Relaxed structures: GeSiO4

In GeSiO4, every Si atom was replaced by Ti, Sn or Hf. Each began in the structure of GeSiO4, and the atoms and the lattice relaxed within its symmetry.

GeSiO4 (P21/c), relaxed in r2SCAN:
{"group": "P2_1/c", "cell": {"a": 5.101, "b": 4.307, "c": 5.101, "beta": 114.11}, "sites": [["Ge", "2a", 0, 0, 0], ["O", "4e", 0.1631, 0.6821, 0.8604], ["O", "4e", 0.3583, 0.2019, 0.1648], ["Si", "2d", 0.5, 0, 0.5]]}

GeSiO4 (P21/c), relaxed in r2SCAN+D3(BJ)-ATM:
{"group": "P2_1/c", "cell": {"a": 5.092, "b": 4.297, "c": 5.092, "beta": 114.06}, "sites": [["Ge", "2a", 0, 0, 0], ["O", "4e", 0.163, 0.6823, 0.8604], ["O", "4e", 0.3583, 0.2023, 0.1648], ["Si", "2d", 0.5, 0, 0.5]]}

GeTiO4 (P21/c), relaxed in r2SCAN+D3(BJ)-ATM:
{"group": "P2_1/c", "cell": {"a": 5.364, "b": 4.482, "c": 5.337, "beta": 113.42}, "sites": [["Ge", "2a", 0, 0, 0], ["O", "4e", 0.1465, 0.7026, 0.8429], ["O", "4e", 0.3397, 0.1866, 0.1445], ["Ti", "2d", 0.5, 0, 0.5]]}

GeSnO4 (P21/c), relaxed in r2SCAN:
{"group": "P2_1/c", "cell": {"a": 5.455, "b": 4.62, "c": 5.468, "beta": 112.22}, "sites": [["Ge", "2a", 0, 0, 0], ["O", "4e", 0.1372, 0.7072, 0.8297], ["O", "4e", 0.3339, 0.1708, 0.1308], ["Sn", "2d", 0.5, 0, 0.5]]}

GeSnO4 (P21/c), relaxed in r2SCAN+D3(BJ)-ATM:
{"group": "P2_1/c", "cell": {"a": 5.445, "b": 4.611, "c": 5.457, "beta": 112.14}, "sites": [["Ge", "2a", 0, 0, 0], ["O", "4e", 0.1371, 0.7074, 0.8298], ["O", "4e", 0.334, 0.1707, 0.1307], ["Sn", "2d", 0.5, 0, 0.5]]}

GeHfO4 (P21/c), relaxed in r2SCAN:
{"group": "P2_1/c", "cell": {"a": 5.499, "b": 4.644, "c": 5.489, "beta": 111.55}, "sites": [["Ge", "2a", 0, 0, 0], ["Hf", "2d", 0.5, 0, 0.5], ["O", "4e", 0.1373, 0.7124, 0.8304], ["O", "4e", 0.3294, 0.1696, 0.1281]]}

GeHfO4 (P21/c), relaxed in r2SCAN+D3(BJ)-ATM:
{"group": "P2_1/c", "cell": {"a": 5.49, "b": 4.637, "c": 5.478, "beta": 111.48}, "sites": [["Ge", "2a", 0, 0, 0], ["Hf", "2d", 0.5, 0, 0.5], ["O", "4e", 0.1371, 0.7125, 0.8304], ["O", "4e", 0.3295, 0.1693, 0.1278]]}

GeTiO4 (P21/c), held on the lattice of GeSiO4, relaxed in r2SCAN:
{"group": "P2_1/c", "cell": {"a": 5.102, "b": 4.306, "c": 5.102, "beta": 114.12}, "sites": [["Ge", "2a", 0, 0, 0], ["O", "4e", 0.1275, 0.6737, 0.8593], ["O", "4e", 0.3574, 0.1589, 0.1267], ["Ti", "2d", 0.5, 0, 0.5]]}

GeTiO4 (P21/c), held on the lattice of GeSiO4, relaxed in PBEsol:
{"group": "P2_1/c", "cell": {"a": 5.118, "b": 4.32, "c": 5.117, "beta": 114.04}, "sites": [["Ge", "2a", 0, 0, 0], ["O", "4e", 0.1279, 0.6712, 0.8613], ["O", "4e", 0.359, 0.158, 0.1272], ["Ti", "2d", 0.5, 0, 0.5]]}

GeTiO4 (P21/c), held on the lattice of GeSiO4, relaxed in r2SCAN+D3(BJ)-ATM:
{"group": "P2_1/c", "cell": {"a": 5.093, "b": 4.297, "c": 5.093, "beta": 114.06}, "sites": [["Ge", "2a", 0, 0, 0], ["O", "4e", 0.1267, 0.6723, 0.86], ["O", "4e", 0.358, 0.1576, 0.126], ["Ti", "2d", 0.5, 0, 0.5]]}
